Relaxed structures: BaCuSi2P3

In BaCuSi2P3, one Ba atom in 6 was replaced by Na, Sr or La. All runs used one cell of 42 atoms, in which the atoms and the lattice relaxed.

Na substituting for Ba in BaCuSi2P3 (P21/m), 1 in 6, relaxed in r2SCAN:
42
Lattice="6.7869 0 6.5634 -6.7641 0 6.5475 0 -10.1942 0" pbc="T T T"
P 1.152 -9.642 1.6
P 1.152 -5.649 1.6
P -1.211 -2.549 2.391
Cu 1.662 -7.646 2.677
Si -2.122 -4.48 3.07
Si 2.393 -4.475 3.088
Si -2.122 -0.617 3.07
Si 2.393 -0.623 3.088
Si -0.122 -9.59 3.472
Si -0.122 -5.701 3.472
Cu 0.61 -2.549 3.827
Cu -3.912 -2.549 3.882
P 3.478 -7.646 4.112
P -1.035 -7.646 4.153
P -3.399 -4.553 4.942
P 1.129 -4.537 4.95
P 1.129 -0.56 4.95
P -3.399 -0.545 4.942
Ba -3.243 -7.646 6.52
Ba 1.288 -7.646 6.51
Ba 5.776 -7.646 6.52
Ba -5.827 -2.549 6.563
Ba -1.181 -2.549 6.577
Na 3.272 -2.549 6.839
P -1.066 -9.654 8.147
P -1.066 -5.638 8.147
P 3.435 -9.628 8.16
P 3.435 -5.663 8.16
P -3.468 -2.549 8.922
P 1.131 -2.549 8.934
Cu -0.584 -7.646 9.233
Cu 3.965 -7.646 9.253
Si 0.175 -4.455 9.635
Si 0.175 -0.642 9.635
Si -2.364 -9.594 9.999
Si 2.148 -9.571 10.014
Si -2.364 -5.698 9.999
Si 2.148 -5.72 10.014
Cu -1.889 -2.549 10.6
P 1.209 -7.646 10.701
P -1.139 -4.528 11.482
P -1.139 -0.569 11.482

Na substituting for Ba in BaCuSi2P3 (P21/m), 1 in 6, relaxed in PBEsol:
42
Lattice="6.6886 0 6.4001 -6.665 0 6.3834 0 -10.1142 0" pbc="T T T"
P 1.116 -9.569 1.49
P 1.116 -5.602 1.49
P -1.139 -2.529 2.317
Cu 1.506 -7.586 2.662
Si -2.099 -4.441 2.987
Si 2.355 -4.44 2.987
Si -2.099 -0.616 2.987
Si 2.355 -0.617 2.987
Si -0.116 -9.513 3.402
Si -0.116 -5.658 3.402
Cu -3.727 -2.529 3.742
Cu 0.726 -2.529 3.692
P 3.374 -7.586 4.024
P -1.069 -7.586 4.078
P -3.339 -4.521 4.895
P 1.138 -4.507 4.89
P -3.339 -0.536 4.895
P 1.138 -0.55 4.89
Ba -3.229 -7.586 6.407
Ba 1.237 -7.586 6.378
Ba 5.648 -7.586 6.398
Ba -5.704 -2.529 6.356
Ba -1.127 -2.529 6.375
Na 3.288 -2.529 6.564
P -1.043 -9.581 7.881
P 3.368 -9.556 7.9
P -1.043 -5.59 7.881
P 3.368 -5.615 7.9
P -3.376 -2.529 8.646
P 1.178 -2.529 8.684
Cu -0.675 -7.586 9.051
Cu 3.788 -7.586 9.078
Si 0.164 -4.402 9.395
Si 0.164 -0.655 9.395
Si -2.323 -9.512 9.753
Si 2.115 -9.493 9.788
Si -2.323 -5.659 9.753
Si 2.115 -5.678 9.788
Cu -1.755 -2.529 10.26
P 1.141 -7.586 10.477
P -1.128 -4.494 11.266
P -1.128 -0.563 11.266

Sr substituting for Ba in BaCuSi2P3 (P21/m), 1 in 6, relaxed in r2SCAN:
42
Lattice="6.8046 0 6.5522 -6.7968 0 6.5518 0 -10.1883 0" pbc="T T T"
P 1.141 -9.636 1.602
P 1.141 -5.647 1.602
P -1.243 -2.547 2.371
Cu 1.698 -7.641 2.666
Si -2.113 -4.494 3.103
Si 2.416 -4.486 3.07
Si -2.113 -0.6 3.103
Si 2.416 -0.608 3.07
Si -0.131 -9.59 3.476
Si -0.131 -5.692 3.476
Cu 0.559 -2.547 3.84
Cu -3.949 -2.547 3.879
P 3.485 -7.641 4.13
P -1.039 -7.641 4.159
P 1.146 -4.516 4.943
P 1.146 -0.578 4.943
P -3.417 -4.542 4.958
P -3.417 -0.552 4.958
Ba -3.252 -7.641 6.521
Ba 1.29 -7.641 6.501
Ba 5.807 -7.641 6.498
Ba -5.824 -2.547 6.576
Ba -1.243 -2.547 6.586
Sr 3.255 -2.547 6.703
P -1.084 -9.639 8.155
P 3.429 -9.648 8.165
P -1.084 -5.644 8.155
P 3.429 -5.634 8.165
P -3.491 -2.547 8.912
P 1.09 -2.547 8.938
Cu -0.53 -7.641 9.215
Cu 4.013 -7.641 9.207
Si 0.159 -4.477 9.645
Si 0.159 -0.617 9.645
Si -2.41 -9.587 9.993
Si 2.126 -9.59 10.023
Si -2.41 -5.696 9.993
Si 2.126 -5.693 10.023
Cu -1.855 -2.547 10.527
P 1.228 -7.641 10.707
P -1.179 -4.526 11.49
P -1.179 -0.568 11.49

Sr substituting for Ba in BaCuSi2P3 (P21/m), 1 in 6, relaxed in PBEsol:
42
Lattice="6.6789 0 6.4356 -6.6598 0 6.4234 0 -10.0943 0" pbc="T T T"
P 1.098 -9.546 1.507
P 1.098 -5.595 1.507
P -1.153 -2.524 2.296
Cu 1.516 -7.571 2.69
Si -2.074 -4.446 3.034
Si 2.367 -4.439 2.981
Si -2.074 -0.601 3.034
Si 2.367 -0.608 2.981
Si -0.116 -9.494 3.431
Si -0.116 -5.647 3.431
Cu -3.725 -2.524 3.738
Cu 0.706 -2.524 3.695
P -1.071 -7.571 4.127
P 3.358 -7.571 4.086
P -3.334 -4.5 4.93
P 1.156 -4.477 4.905
P 1.156 -0.571 4.905
P -3.334 -0.547 4.93
Ba -3.232 -7.571 6.448
Ba 1.227 -7.571 6.423
Ba 5.639 -7.571 6.427
Ba -5.665 -2.524 6.395
Ba -1.152 -2.524 6.414
Sr 3.264 -2.524 6.525
P -1.053 -9.551 7.943
P -1.053 -5.591 7.943
P 3.355 -9.56 7.967
P 3.355 -5.581 7.967
P -3.366 -2.524 8.672
P 1.145 -2.524 8.736
Cu -0.643 -7.571 9.118
Cu 3.798 -7.571 9.129
Si 0.155 -4.417 9.456
Si 0.155 -0.63 9.456
Si -2.349 -9.488 9.812
Si -2.349 -5.654 9.812
Si 2.095 -9.496 9.866
Si 2.095 -5.645 9.866
Cu -1.689 -2.524 10.23
P 1.155 -7.571 10.559
P -1.154 -4.481 11.334
P -1.154 -0.566 11.334

La substituting for Ba in BaCuSi2P3 (P21/m), 1 in 6, relaxed in r2SCAN:
42
Lattice="6.8095 0 6.4958 -6.7612 0 6.4522 0 -10.1443 0" pbc="T T T"
P 1.145 -9.593 1.546
P 1.145 -5.624 1.546
P -1.191 -2.536 2.316
Cu 1.622 -7.608 2.677
Si 2.412 -4.453 3.008
Si 2.412 -0.619 3.008
Si -2.094 -4.468 3.064
Si -2.094 -0.604 3.064
Si -0.103 -9.541 3.431
Si -0.103 -5.675 3.431
Cu -3.779 -2.536 3.722
Cu 0.686 -2.536 3.709
P -1.065 -7.608 4.082
P 3.454 -7.608 4.089
P -3.384 -4.517 4.919
P 1.172 -4.478 4.903
P -3.384 -0.555 4.919
P 1.172 -0.594 4.903
Ba -3.244 -7.608 6.449
Ba 1.264 -7.608 6.421
Ba 5.782 -7.608 6.439
Ba -5.734 -2.536 6.446
Ba -1.163 -2.536 6.514
La 3.35 -2.536 6.765
P 3.431 -9.656 8.047
P -1.034 -9.601 8.044
P -1.034 -5.615 8.044
P 3.431 -5.561 8.047
P -3.433 -2.536 8.749
P 1.166 -2.536 8.857
Cu -0.546 -7.608 9.147
Cu 3.932 -7.608 9.132
Si 0.163 -4.439 9.556
Si 0.163 -0.633 9.556
Si 2.149 -9.569 9.933
Si -2.386 -9.541 9.862
Si -2.386 -5.676 9.862
Si 2.149 -5.647 9.933
Cu -1.876 -2.536 10.407
P 1.26 -7.608 10.576
P -1.204 -4.494 11.394
P -1.204 -0.579 11.394

La substituting for Ba in BaCuSi2P3 (P21/m), 1 in 6, relaxed in PBEsol:
42
Lattice="6.7064 0 6.3323 -6.6685 0 6.3001 0 -10.0433 0" pbc="T T T"
P 1.111 -9.501 1.432
P 1.111 -5.564 1.432
P -1.123 -2.511 2.234
Cu 1.484 -7.532 2.648
Si 2.381 -4.404 2.895
Si 2.381 -0.618 2.895
Si -2.067 -4.425 2.979
Si -2.067 -0.597 2.979
Si -0.089 -9.442 3.364
Si -0.089 -5.623 3.364
Cu -3.627 -2.511 3.614
Cu 0.779 -2.511 3.58
P -1.104 -7.532 4.008
P 3.339 -7.532 4.016
P 1.194 -4.432 4.84
P 1.194 -0.589 4.84
P -3.317 -4.473 4.875
P -3.317 -0.549 4.875
Ba -5.625 -2.511 6.25
Ba -3.233 -7.532 6.333
Ba 1.204 -7.532 6.303
Ba 5.636 -7.532 6.329
Ba -1.098 -2.511 6.315
La 3.342 -2.511 6.504
P 3.34 -9.568 7.799
P -1.026 -9.508 7.793
P -1.026 -5.557 7.793
P 3.34 -5.497 7.799
P -3.332 -2.511 8.476
P 1.219 -2.511 8.601
Cu -0.659 -7.532 8.985
Cu 3.727 -7.532 8.98
Si 0.129 -4.357 9.322
Si 0.129 -0.664 9.322
Si -2.354 -9.435 9.638
Si -2.354 -5.63 9.638
Si 2.096 -9.482 9.724
Si 2.096 -5.583 9.724
Cu -1.656 -2.511 10.01
P 1.176 -7.532 10.365
P -1.226 -4.436 11.204
P -1.226 -0.586 11.204
